Relaxed structures from a DFT study of Ag on In's site in ZnInGaO4 (R3m)

They can include metastable forms and reference structures, such as a clean host or a free molecule. Learned potentials proposed many of the starting structures, and made any amorphous part.

A periodic cell (AgGa9In8O36Zn9, charge -2), relaxed in r2SCAN:
63
Lattice="-4.966 -8.6013 0 4.966 -8.6013 0 -1.6553 -4.7785 8.5883" pbc="T T T"
Zn -1.648 -14.338 0.003
Zn 1.659 -8.606 0.004
Zn -3.315 -5.751 0.006
Zn -1.646 -2.861 0.007
O 1.644 -12.421 0.547
O -1.632 -6.701 0.542
O 1.655 -6.689 0.538
O 0.022 -3.841 0.541
O -0.015 -15.307 0.592
O -1.655 -12.428 0.565
O -3.308 -9.562 0.553
O 0.002 -9.556 0.565
O 3.313 -9.539 0.591
O 1.681 -14.333 2.446
O 3.321 -11.493 2.441
O 0.011 -17.21 2.522
O -1.674 -14.333 2.469
Ga -1.659 -12.429 2.531
Ga 1.661 -12.427 2.524
O -3.312 -11.487 2.456
O 0.002 -11.468 2.512
Ga -3.299 -9.563 2.547
Ga 0.002 -9.548 2.532
O -1.64 -8.589 2.454
O 1.644 -8.582 2.466
Ga -1.643 -6.689 2.507
Ga 1.651 -6.685 2.51
O 0.005 -5.737 2.464
Ga 0.007 -3.834 2.506
Ga 0.002 -15.291 2.565
Ga 3.309 -9.559 2.561
O -3.334 -15.276 4.438
O 0.007 -15.097 4.433
O -4.97 -12.45 4.435
O -3.137 -9.656 4.422
O 3.14 -9.664 4.428
O -1.635 -6.673 4.437
O -1.661 -12.429 4.469
O 1.667 -12.431 4.465
O 0.001 -9.548 4.47
In -1.647 -14.352 5.545
In 0.002 -11.469 5.53
In -3.33 -11.449 5.545
In -1.683 -8.592 5.547
In 1.678 -8.597 5.544
In 1.648 -14.352 5.556
In 3.324 -11.453 5.555
In 0 -5.732 5.551
Ag 0.006 -17.204 5.722
O -3.311 -13.374 6.593
O -0.002 -13.349 6.633
O -1.634 -10.523 6.609
O 1.63 -10.523 6.631
O -0.003 -7.646 6.591
O -1.656 -4.775 6.61
O -1.901 -16.102 6.682
O -4.971 -10.784 6.697
O -3.068 -7.497 6.701
Zn -1.659 -16.245 8.568
Zn -3.306 -13.387 8.556
Zn -1.65 -10.518 8.559
Zn 0.007 -7.649 8.553
Zn -1.655 -4.782 8.58

A periodic cell (AgGa9In8O36Zn9, atomic moments summing to 1.9 μB), relaxed in r2SCAN:
63
Lattice="-4.966 -8.6013 0 4.966 -8.6013 0 -1.6553 -4.7785 8.5883" pbc="T T T"
Zn -4.962 -8.604 0.001
Zn -1.662 -2.878 -0.001
O 0.008 -15.282 0.544
O -3.3 -9.566 0.546
O 3.307 -9.565 0.544
O -1.654 -12.426 0.553
O 1.652 -12.429 0.567
O 0.002 -9.561 0.551
O -1.659 -6.689 0.555
O 1.66 -6.693 0.553
O 0.004 -3.824 0.554
O 0.005 -17.204 2.465
Ga 0.004 -15.299 2.518
O -1.648 -14.338 2.509
O 1.655 -14.339 2.522
Ga -1.651 -12.424 2.521
Ga 1.655 -12.425 2.533
O -3.307 -11.467 2.517
O 0.002 -11.469 2.51
O 3.313 -11.466 2.502
Ga -3.311 -9.554 2.516
Ga 0.003 -9.56 2.521
Ga 3.32 -9.555 2.518
O -1.652 -8.602 2.506
O 1.661 -8.605 2.506
Ga -1.655 -6.69 2.527
Ga 1.658 -6.691 2.522
O 0.002 -5.735 2.501
Ga 0.002 -3.822 2.526
O -1.662 -18.163 4.47
O -3.314 -15.288 4.472
O 0 -15.286 4.473
O -4.968 -12.428 4.476
O -1.651 -12.425 4.473
O 1.659 -12.424 4.479
O -3.298 -9.559 4.471
O 0 -9.558 4.472
O -1.651 -6.691 4.479
In -1.654 -14.338 5.54
In 1.654 -14.34 5.549
In -3.309 -11.464 5.536
In 0.001 -11.466 5.548
In 3.313 -11.464 5.55
In -1.657 -8.604 5.548
In 1.658 -8.601 5.535
Ag 0.002 -17.202 5.554
In -0.001 -5.733 5.55
O -1.677 -16.236 6.612
O -3.31 -13.375 6.606
O -0.003 -13.377 6.605
O -4.96 -10.53 6.611
O -1.655 -10.514 6.61
O 1.654 -10.507 6.607
O -3.293 -7.639 6.622
O 0.001 -7.646 6.606
O -1.655 -4.776 6.615
Zn -1.647 -16.254 8.574
Zn -3.306 -13.379 8.576
Zn 0.003 -13.384 8.575
Zn -4.961 -10.501 8.569
Zn -1.655 -10.517 8.58
Zn 1.659 -10.514 8.575
Zn 0.003 -7.65 8.571

A periodic cell (AgGa9In8O36Zn9, charge +2), relaxed in r2SCAN:
63
Lattice="-4.966 -8.6013 0 4.966 -8.6013 0 -1.6553 -4.7785 8.5883" pbc="T T T"
Zn 0.017 -11.491 0.032
Zn -0.004 -5.75 0.007
O 0.016 -15.278 0.491
O -1.659 -12.445 0.539
O -3.299 -9.579 0.514
O 0.005 -9.563 0.539
O 3.297 -9.593 0.493
O 1.672 -12.445 0.589
O -1.678 -6.695 0.565
O 1.664 -6.709 0.561
O -0.017 -3.825 0.567
O -0.003 -17.212 2.407
Ga 0.003 -15.325 2.454
O -1.623 -14.359 2.545
Ga -1.651 -12.432 2.514
Ga 1.648 -12.432 2.546
O -3.31 -11.457 2.548
O -0.002 -11.478 2.475
Ga -3.329 -9.56 2.459
Ga -0.001 -9.574 2.515
Ga 3.329 -9.558 2.457
O -1.676 -8.626 2.546
O 1.68 -8.634 2.547
Ga -1.666 -6.705 2.546
Ga 1.663 -6.705 2.531
O -0.002 -5.746 2.522
Ga -0.004 -3.825 2.548
O 1.626 -14.361 2.575
O 3.307 -11.445 2.571
O -1.537 -18.094 4.502
O -0.007 -15.44 4.501
O -3.297 -15.31 4.496
O -4.962 -12.421 4.508
O -1.645 -12.427 4.466
O 1.642 -12.426 4.48
O -0.003 -9.581 4.467
O -3.422 -9.504 4.502
O -1.666 -6.714 4.507
Ag 0 -17.211 5.538
In -1.662 -14.332 5.523
In 1.66 -14.333 5.524
In -3.295 -11.491 5.529
In 3.302 -11.488 5.527
In -1.639 -8.62 5.531
In 1.641 -8.613 5.522
In -0.002 -11.477 5.558
In 0.001 -5.747 5.56
O -1.543 -16.321 6.591
O -3.303 -13.385 6.608
O -0.004 -13.419 6.571
O -1.68 -10.509 6.604
O 1.677 -10.504 6.572
O -4.957 -10.392 6.575
O -3.42 -7.728 6.581
O -0.001 -7.667 6.607
O -1.66 -4.786 6.595
Zn -0.005 -13.389 8.543
Zn 1.649 -10.524 8.545
Zn -3.307 -13.385 8.574
Zn -4.956 -10.496 8.572
Zn -3.327 -7.678 8.58
Zn -0.007 -7.67 8.573
Zn -1.651 -4.793 8.556

A periodic cell (AgGa9In8O36Zn9, charge -1, atomic moments summing to 0.9 μB), relaxed in r2SCAN:
63
Lattice="-4.966 -8.6013 0 4.966 -8.6013 0 -1.6553 -4.7785 8.5883" pbc="T T T"
Zn -3.297 -5.742 0.012
O -1.65 -12.392 0.543
O 1.656 -12.411 0.545
O 1.652 -6.694 0.539
O 0.016 -3.825 0.541
O -0.021 -15.276 0.565
O -0.003 -9.566 0.551
O -3.319 -9.541 0.554
O 3.313 -9.543 0.561
O -1.619 -6.718 0.551
O 1.698 -14.323 2.433
O -0.002 -17.172 2.499
Ga 0 -15.25 2.522
O -1.688 -14.305 2.454
Ga -1.658 -12.403 2.521
Ga 1.672 -12.417 2.52
O -3.314 -11.451 2.486
O 0.009 -11.47 2.518
O 3.327 -11.466 2.464
Ga -0.002 -9.561 2.52
Ga -3.331 -9.54 2.543
Ga 3.32 -9.547 2.536
O -1.66 -8.613 2.505
O 1.649 -8.599 2.488
Ga -1.638 -6.697 2.512
Ga 1.653 -6.687 2.509
O 0.009 -5.732 2.485
Ga 0.007 -3.823 2.514
O 0.012 -15.064 4.392
O -4.963 -12.447 4.449
O -1.707 -18.21 4.457
O -3.31 -15.298 4.452
O -1.673 -12.397 4.469
O 1.681 -12.409 4.465
O -3.301 -9.576 4.486
O -0.004 -9.55 4.468
O -1.644 -6.692 4.452
In -1.633 -14.339 5.511
In 1.644 -14.34 5.535
In 0.005 -11.466 5.53
In -1.67 -8.598 5.547
In 1.674 -8.606 5.53
In 0.004 -5.738 5.532
Ag 0.006 -17.208 5.569
In -3.329 -11.47 5.57
In 3.33 -11.468 5.572
O -1.674 -16.222 6.592
O -3.29 -13.423 6.592
O -0.004 -13.352 6.617
O -1.644 -10.511 6.602
O 1.641 -10.508 6.617
O -3.239 -7.59 6.628
O 0.011 -7.646 6.597
O -1.663 -4.809 6.604
O -4.966 -10.767 6.698
Zn -1.64 -16.248 8.543
Zn -1.66 -21.957 8.573
Zn -3.319 -19.093 8.584
Zn -4.965 -16.224 8.565
Zn -3.314 -13.392 8.555
Zn 0 -13.384 8.576
Zn -1.65 -10.513 8.562
Zn -3.305 -7.635 8.573

A periodic cell (AgGa9In8O36Zn9, charge +1, atomic moments summing to 0.9 μB), relaxed in r2SCAN:
63
Lattice="-4.966 -8.6013 0 4.966 -8.6013 0 -1.6553 -4.7785 8.5883" pbc="T T T"
Zn -3.294 -5.728 0.013
O -0.001 -15.264 0.53
O -1.65 -12.399 0.533
O -3.303 -9.551 0.532
O 0.01 -9.56 0.544
O 3.308 -9.571 0.514
O 1.672 -12.424 0.57
O -1.646 -6.707 0.563
O 1.659 -6.697 0.55
O -0.006 -3.812 0.555
O -0.002 -17.177 2.441
Ga 0.002 -15.27 2.494
O -1.656 -14.315 2.497
O 1.664 -14.328 2.511
Ga -1.653 -12.402 2.513
Ga 1.664 -12.411 2.535
O 0.007 -11.467 2.497
O -3.311 -11.436 2.531
O 3.319 -11.435 2.539
Ga 0.004 -9.563 2.514
Ga -3.334 -9.535 2.489
Ga 3.338 -9.54 2.487
O 1.68 -8.616 2.537
Ga -1.653 -6.694 2.532
Ga 1.662 -6.689 2.519
O 0.004 -5.731 2.513
Ga 0.003 -3.812 2.537
O -1.669 -8.619 2.551
O 0.001 -15.26 4.446
O -1.553 -18.111 4.506
O -3.297 -15.302 4.48
O -4.962 -12.427 4.487
O -1.657 -12.398 4.468
O 1.664 -12.404 4.476
O 0.004 -9.56 4.468
O -3.415 -9.511 4.513
O -1.662 -6.703 4.49
Ag 0.004 -17.208 5.542
In -1.646 -14.32 5.506
In 1.651 -14.323 5.52
In 0.002 -11.46 5.547
In -1.649 -8.608 5.529
In 1.654 -8.602 5.524
In 0.002 -5.739 5.544
In -3.31 -11.484 5.556
In 3.317 -11.481 5.561
O -1.549 -16.296 6.57
O -3.294 -13.405 6.6
O -0.003 -13.381 6.585
O -4.958 -10.558 6.64
O -1.669 -10.497 6.6
O 1.668 -10.49 6.588
O -3.402 -7.696 6.575
O 0.001 -7.652 6.601
O -1.664 -4.8 6.604
Zn -1.651 -21.964 8.57
Zn -1.624 -16.258 8.581
Zn 1.645 -16.258 8.571
Zn -3.303 -13.385 8.565
Zn 0.003 -13.379 8.55
Zn -1.654 -10.513 8.582
Zn 1.649 -10.495 8.566
Zn -0.003 -7.636 8.569

A periodic cell (AgGa25In24O100Zn25, charge -2), relaxed in r2SCAN:
175
Lattice="-8.2766 -4.7785 8.5883 0 9.557 8.5883 -8.2766 4.7785 -8.5883" pbc="T T T"
Zn -8.277 4.779 -8.551
O -8.276 4.778 -6.068
Ga -9.939 3.819 -6.026
Ga -6.614 3.819 -6.027
Ga -8.277 6.698 -6.025
O -10.102 3.725 -4.155
O -6.452 3.726 -4.155
O -8.277 6.883 -4.152
In -13.234 1.917 -3.025
In -9.923 1.93 -3.035
In -6.633 1.929 -3.036
In -3.322 1.918 -3.027
In -11.569 4.781 -3.037
In -4.987 4.781 -3.036
In -9.925 7.629 -3.037
In -6.631 7.628 -3.035
In -8.277 10.503 -3.026
Ag -8.277 4.779 -2.827
O -11.608 2.857 -1.952
O -4.947 2.857 -1.954
O -8.278 8.625 -1.953
O -8.278 2.577 -1.887
O -10.191 5.884 -1.889
O -6.365 5.884 -1.884
Zn -13.239 0 0.015
Zn -3.316 0 0.014
Zn -14.898 2.872 0.015
Zn -11.578 2.874 0
Zn -8.277 2.859 -0.001
Zn -4.975 2.873 -0.005
Zn -1.658 2.872 0.014
Zn -9.935 5.737 -0.008
Zn -6.616 5.737 0
Zn -8.277 8.591 -0.002
Zn -9.935 11.465 0.015
Zn -6.619 11.465 0.014
O -13.235 1.918 0.547
O -3.321 1.918 0.548
O -8.277 10.502 0.548
O -9.942 1.901 0.58
O -6.611 1.901 0.58
O -11.6 4.778 0.58
O -8.278 4.779 0.562
O -4.951 4.775 0.579
O -9.936 7.658 0.58
O -6.618 7.661 0.582
Ga -11.586 -0.953 2.532
Ga -8.276 -0.956 2.531
Ga -4.967 -0.954 2.532
O -13.219 0.016 2.464
O -9.925 -0.004 2.518
O -6.628 -0.004 2.518
O -3.333 0.016 2.466
Ga -13.231 1.919 2.52
Ga -9.931 1.91 2.532
Ga -6.622 1.91 2.532
Ga -3.323 1.919 2.521
O -14.874 2.879 2.466
O -11.574 2.875 2.511
O -8.276 2.869 2.514
O -4.979 2.875 2.514
O -1.68 2.879 2.467
Ga -14.895 4.779 2.533
Ga -11.587 4.78 2.532
Ga -8.276 4.778 2.526
Ga -4.965 4.78 2.531
Ga -1.657 4.779 2.532
O -13.241 5.742 2.518
O -9.929 5.733 2.519
O -6.623 5.733 2.513
O -3.311 5.742 2.519
Ga -13.243 7.646 2.53
Ga -9.933 7.645 2.532
Ga -6.619 7.646 2.533
Ga -3.31 7.646 2.531
O -11.593 8.597 2.518
O -8.277 8.586 2.514
O -4.959 8.597 2.519
Ga -11.585 10.51 2.533
Ga -8.277 10.499 2.522
Ga -4.967 10.511 2.532
O -9.929 11.441 2.466
O -6.623 11.44 2.466
O -11.572 -0.957 4.479
O -8.278 -0.963 4.486
O -4.984 -0.959 4.48
O -13.222 1.926 4.451
O -9.927 1.915 4.479
O -6.63 1.914 4.48
O -3.333 1.924 4.453
O -14.893 4.795 4.48
O -11.583 4.783 4.48
O -8.276 4.779 4.481
O -4.973 4.784 4.478
O -1.661 4.795 4.48
O -9.935 7.64 4.48
O -6.621 7.639 4.48
O -13.251 7.651 4.485
O -3.305 7.651 4.487
O -11.599 10.5 4.48
O -8.279 10.489 4.454
O -4.956 10.5 4.48
In -9.933 5.735 5.55
In -8.277 -2.869 5.574
In -9.937 -0.004 5.553
In -6.62 -0.004 5.554
In -11.599 2.861 5.553
In -8.278 2.866 5.551
In -4.955 2.861 5.552
In -13.249 5.736 5.554
In -6.621 5.736 5.552
In -3.306 5.735 5.554
In -14.901 8.603 5.573
In -11.592 8.607 5.554
In -8.277 8.614 5.553
In -4.965 8.607 5.555
In -1.653 8.603 5.574
O -9.928 -1.916 6.627
O -6.628 -1.916 6.628
O -11.554 0.957 6.608
O -8.278 0.955 6.612
O -5.001 0.957 6.609
O -9.932 3.825 6.613
O -6.623 3.824 6.613
O -13.226 3.853 6.609
O -3.329 3.853 6.609
O -14.901 6.698 6.627
O -11.589 6.691 6.612
O -8.278 6.689 6.613
O -4.966 6.692 6.612
O -1.654 6.698 6.628
O -9.949 9.529 6.609
O -6.607 9.529 6.609
O -13.251 9.556 6.628
O -3.304 9.556 6.627
Zn -11.596 0.956 8.567
Zn -8.277 0.959 8.58
Zn -4.957 0.956 8.569
Zn -13.247 3.816 8.568
Zn -9.934 3.822 8.58
Zn -6.619 3.822 8.579
Zn -3.306 3.815 8.568
Zn -11.585 6.688 8.58
Zn -8.277 6.692 8.58
Zn -4.969 6.688 8.58
Zn -9.929 9.564 8.569
Zn -6.625 9.564 8.569
O -9.932 0.018 9.144
O -6.622 0.018 9.144
O -11.585 2.868 9.147
O -8.277 2.873 9.149
O -4.969 2.869 9.147
O -13.228 5.726 9.144
O -9.928 5.732 9.149
O -6.627 5.732 9.149
O -3.326 5.725 9.144
O -11.573 8.592 9.144
O -8.277 8.599 9.148
O -4.981 8.592 9.144
O -8.278 -2.862 9.162
O -14.895 8.599 9.161
O -1.66 8.6 9.162
O -8.276 0.959 11.098
Ga -8.276 2.866 11.122
O -9.93 3.824 11.1
O -6.622 3.824 11.1
Ga -9.933 5.735 11.122
Ga -6.62 5.735 11.122
O -11.584 6.688 11.098
O -8.276 6.688 11.1
O -4.968 6.688 11.097
O -8.278 2.871 13.075
O -9.93 5.733 13.076
O -6.625 5.733 13.075
O -8.277 4.779 15.226

A periodic cell (AgGa25In24O100Zn25, atomic moments summing to 1.9 μB), relaxed in r2SCAN:
175
Lattice="-8.2766 -4.7785 8.5883 0 9.557 8.5883 -8.2766 4.7785 -8.5883" pbc="T T T"
Ga -9.925 3.825 -6.066
Ga -6.627 3.826 -6.067
O -8.276 4.778 -6.107
Ga -8.275 6.682 -6.066
O -9.941 3.817 -4.116
O -6.612 3.818 -4.115
O -8.275 6.699 -4.114
In -13.241 1.911 -3.045
In -9.93 1.916 -3.045
In -6.624 1.916 -3.046
In -3.31 1.911 -3.043
In -11.58 4.777 -3.046
Ag -8.277 4.778 -3.033
In -4.971 4.779 -3.044
In -9.927 7.641 -3.045
In -6.624 7.642 -3.044
In -8.275 10.511 -3.045
O -8.278 2.847 -1.972
O -11.589 2.865 -1.982
O -4.964 2.866 -1.983
O -9.95 5.745 -1.972
O -6.604 5.745 -1.973
O -8.275 8.604 -1.981
Zn -11.587 2.868 -0.015
Zn -8.275 2.874 -0.014
Zn -4.966 2.866 -0.015
Zn -9.926 5.731 -0.013
Zn -6.628 5.727 -0.011
Zn -8.276 8.601 -0.014
O -13.242 1.912 0.551
O -9.93 1.913 0.554
O -6.622 1.913 0.555
O -3.31 1.912 0.555
O -11.585 4.779 0.554
O -8.278 4.777 0.559
O -4.967 4.778 0.553
O -9.931 7.643 0.554
O -6.621 7.642 0.553
O -8.276 10.512 0.553
Ga -11.588 -0.956 2.526
Ga -8.276 -0.956 2.527
Ga -4.966 -0.957 2.526
O -13.244 -0.002 2.504
O -9.932 0 2.504
O -6.62 0 2.505
O -3.308 -0.002 2.507
Ga -13.242 1.911 2.523
Ga -9.931 1.911 2.527
Ga -6.622 1.911 2.527
Ga -3.31 1.911 2.526
O -14.899 2.865 2.505
O -11.586 2.866 2.503
O -8.276 2.866 2.509
O -4.966 2.866 2.502
O -1.652 2.865 2.507
Ga -14.897 4.778 2.526
Ga -11.586 4.778 2.527
Ga -8.278 4.776 2.526
Ga -4.966 4.777 2.525
Ga -1.654 4.778 2.526
O -13.241 5.733 2.505
O -9.931 5.733 2.507
O -6.621 5.732 2.502
O -3.311 5.732 2.504
Ga -13.242 7.645 2.527
Ga -9.932 7.644 2.527
Ga -6.622 7.644 2.525
Ga -3.31 7.645 2.527
O -11.586 8.6 2.504
O -8.276 8.599 2.502
O -4.966 8.6 2.504
Ga -11.587 10.512 2.525
Ga -8.277 10.511 2.523
Ga -4.965 10.512 2.526
O -9.931 11.469 2.504
O -6.622 11.469 2.507
O -11.589 -0.955 4.476
O -8.276 -0.956 4.478
O -4.963 -0.956 4.476
O -13.243 1.912 4.472
O -9.933 1.911 4.478
O -6.62 1.911 4.479
O -3.31 1.911 4.474
O -14.897 4.776 4.475
O -11.588 4.778 4.477
O -8.276 4.778 4.475
O -4.965 4.777 4.476
O -1.654 4.775 4.476
O -13.242 7.646 4.477
O -9.931 7.646 4.478
O -6.621 7.646 4.476
O -3.31 7.645 4.477
O -11.585 10.514 4.475
O -8.277 10.512 4.472
O -4.967 10.514 4.476
In -8.276 -2.869 5.545
In -9.933 0 5.546
In -6.619 0 5.546
In -11.59 2.866 5.546
In -8.276 2.867 5.546
In -4.963 2.866 5.547
In -13.243 5.733 5.545
In -9.932 5.734 5.545
In -6.621 5.734 5.545
In -3.309 5.732 5.546
In -14.899 8.602 5.545
In -11.586 8.603 5.545
In -8.276 8.604 5.546
In -4.967 8.602 5.546
In -1.653 8.602 5.545
O -9.931 -1.912 6.607
O -6.62 -1.912 6.605
O -11.589 0.955 6.609
O -8.276 0.955 6.609
O -4.963 0.954 6.608
O -13.245 3.822 6.609
O -9.934 3.822 6.609
O -6.621 3.823 6.609
O -3.308 3.821 6.608
O -14.898 6.69 6.606
O -11.588 6.691 6.608
O -8.276 6.691 6.609
O -4.965 6.69 6.608
O -1.654 6.69 6.605
O -13.243 9.557 6.605
O -9.932 9.56 6.609
O -6.621 9.56 6.608
O -3.31 9.557 6.606
Zn -9.931 -1.911 8.575
Zn -6.62 -1.91 8.573
Zn -11.587 0.956 8.576
Zn -8.276 0.955 8.577
Zn -4.965 0.956 8.576
Zn -13.242 3.822 8.576
Zn -9.931 3.823 8.577
Zn -6.621 3.823 8.577
Zn -3.31 3.822 8.576
Zn -14.897 6.689 8.574
Zn -11.587 6.69 8.576
Zn -8.276 6.689 8.577
Zn -4.965 6.69 8.577
Zn -1.655 6.689 8.574
Zn -13.241 9.557 8.574
Zn -9.931 9.557 8.577
Zn -6.621 9.557 8.576
Zn -3.311 9.557 8.575
O -8.276 -2.861 9.138
O -9.932 0 9.144
O -6.62 0 9.143
O -11.586 2.867 9.144
O -8.276 2.867 9.144
O -4.966 2.867 9.144
O -13.243 5.734 9.143
O -9.931 5.734 9.144
O -6.621 5.734 9.144
O -3.31 5.734 9.143
O -14.893 8.599 9.137
O -11.587 8.602 9.143
O -8.276 8.6 9.144
O -4.966 8.602 9.144
O -1.659 8.599 9.137
O -8.275 0.954 11.092
Ga -8.276 2.866 11.115
O -9.931 3.822 11.093
O -6.62 3.822 11.093
Ga -9.932 5.734 11.115
Ga -6.621 5.734 11.115
O -11.587 6.689 11.091
O -8.276 6.689 11.092
O -4.965 6.689 11.092
O -8.276 2.865 13.064
O -9.932 5.734 13.064
O -6.62 5.734 13.064
O -8.276 4.779 15.2
Zn -8.276 4.779 17.17

A periodic cell (AgGa25In24O100Zn25, charge +2), relaxed in r2SCAN:
175
Lattice="-8.2766 -4.7785 8.5883 0 9.557 8.5883 -8.2766 4.7785 -8.5883" pbc="T T T"
Ga -9.907 3.833 -6.124
Ga -6.639 3.835 -6.124
O -8.273 4.777 -6.137
Ga -8.272 6.663 -6.124
O -9.822 3.885 -4.077
O -6.722 3.885 -4.078
O -8.273 6.561 -4.075
In -13.247 1.906 -3.061
In -9.936 1.9 -3.05
In -3.299 1.905 -3.059
In -8.273 10.519 -3.06
In -6.609 1.9 -3.05
In -11.597 4.776 -3.047
Ag -8.272 4.778 -3.033
In -4.948 4.776 -3.048
In -9.934 7.656 -3.046
In -6.611 7.656 -3.048
O -11.566 2.875 -2.003
O -4.978 2.875 -2
O -8.272 2.991 -1.992
O -9.824 5.671 -1.986
O -6.72 5.672 -1.989
O -8.272 8.579 -2.003
Zn -11.594 2.859 -0.021
Zn -8.271 2.883 0.017
Zn -4.95 2.859 -0.018
Zn -9.918 5.728 0.028
Zn -6.629 5.726 0.02
Zn -8.272 8.613 -0.02
O -9.923 1.922 0.531
O -6.621 1.921 0.532
O -11.576 4.775 0.531
O -4.971 4.776 0.532
O -9.922 7.64 0.531
O -6.624 7.637 0.532
O -13.25 1.906 0.564
O -3.295 1.904 0.565
O -8.272 4.778 0.568
O -8.274 10.524 0.564
Ga -11.588 -0.959 2.519
Ga -8.273 -0.957 2.517
Ga -4.959 -0.96 2.519
O -13.27 -0.017 2.546
O -9.935 0.004 2.495
O -6.611 0.004 2.496
O -3.275 -0.017 2.546
Ga -13.25 1.904 2.533
Ga -9.931 1.91 2.525
Ga -6.614 1.91 2.525
Ga -3.295 1.903 2.534
O -14.923 2.845 2.549
O -1.621 2.845 2.548
O -11.595 2.859 2.501
O -8.272 2.863 2.494
O -4.95 2.859 2.501
Ga -14.9 4.775 2.52
Ga -11.586 4.775 2.526
Ga -8.273 4.778 2.543
Ga -4.96 4.775 2.526
Ga -1.647 4.775 2.521
O -13.238 5.724 2.495
O -9.932 5.735 2.486
O -6.614 5.735 2.493
O -3.307 5.724 2.495
Ga -13.24 7.645 2.518
Ga -9.928 7.649 2.525
Ga -6.619 7.648 2.525
Ga -3.307 7.645 2.518
O -11.576 8.604 2.495
O -8.273 8.614 2.502
O -4.97 8.604 2.496
Ga -11.585 10.517 2.519
Ga -8.273 10.526 2.533
Ga -4.962 10.517 2.52
O -9.926 11.502 2.547
O -6.62 11.503 2.547
O -11.591 -0.953 4.47
O -4.954 -0.953 4.469
O -8.273 -0.949 4.464
O -13.254 1.901 4.496
O -9.932 1.913 4.476
O -6.614 1.913 4.476
O -3.292 1.901 4.496
O -14.896 4.769 4.469
O -11.583 4.775 4.475
O -8.275 4.78 4.479
O -4.963 4.774 4.476
O -1.651 4.768 4.47
O -13.233 7.641 4.464
O -9.926 7.645 4.475
O -6.622 7.646 4.476
O -3.313 7.641 4.465
O -11.578 10.517 4.468
O -8.273 10.532 4.495
O -4.968 10.517 4.469
In -8.274 -2.868 5.521
In -9.923 0.002 5.543
In -6.623 0.003 5.542
In -13.234 5.736 5.543
In -3.313 5.735 5.543
In -14.895 8.6 5.521
In -11.583 8.595 5.543
In -4.963 8.594 5.543
In -1.652 8.6 5.521
In -11.577 2.871 5.558
In -8.273 2.867 5.558
In -4.97 2.871 5.558
In -9.929 5.734 5.561
In -6.618 5.733 5.559
In -8.274 8.593 5.557
O -9.933 -1.91 6.589
O -6.613 -1.911 6.588
O -11.599 0.952 6.612
O -8.273 0.952 6.612
O -4.946 0.952 6.612
O -13.249 3.809 6.612
O -9.928 3.822 6.613
O -6.619 3.822 6.613
O -3.298 3.809 6.612
O -14.896 6.684 6.589
O -11.588 6.691 6.612
O -8.273 6.689 6.613
O -4.96 6.69 6.612
O -1.651 6.684 6.589
O -13.236 9.559 6.589
O -9.923 9.572 6.61
O -6.624 9.572 6.61
O -3.311 9.558 6.59
Zn -6.617 -1.913 8.548
Zn -14.897 6.688 8.55
Zn -1.652 6.688 8.549
Zn -13.239 9.558 8.549
Zn -9.93 -1.914 8.55
Zn -11.573 0.958 8.585
Zn -8.274 0.952 8.581
Zn -4.974 0.958 8.584
Zn -13.232 3.829 8.585
Zn -9.926 3.825 8.583
Zn -6.622 3.824 8.583
Zn -3.316 3.83 8.584
Zn -11.588 6.691 8.581
Zn -8.274 6.686 8.582
Zn -4.961 6.691 8.581
Zn -9.931 9.548 8.583
Zn -6.616 9.547 8.584
Zn -3.308 9.557 8.551
O -8.273 -2.868 9.105
O -9.929 -0.02 9.146
O -6.618 -0.02 9.145
O -11.585 2.865 9.14
O -8.274 2.86 9.138
O -4.962 2.865 9.139
O -13.256 5.742 9.145
O -9.934 5.737 9.138
O -6.614 5.736 9.138
O -3.292 5.742 9.145
O -14.894 8.6 9.105
O -11.599 8.612 9.144
O -8.274 8.603 9.139
O -4.948 8.611 9.145
O -1.652 8.6 9.105
O -8.273 0.951 11.091
Ga -8.273 2.867 11.103
O -9.93 3.821 11.087
O -6.616 3.821 11.087
Ga -9.928 5.733 11.103
Ga -6.62 5.733 11.102
O -11.587 6.691 11.09
O -8.273 6.691 11.087
O -4.96 6.691 11.091
O -8.274 2.863 13.049
O -9.931 5.734 13.048
O -6.617 5.735 13.048
O -8.273 4.777 15.163
Zn -8.273 4.777 17.113
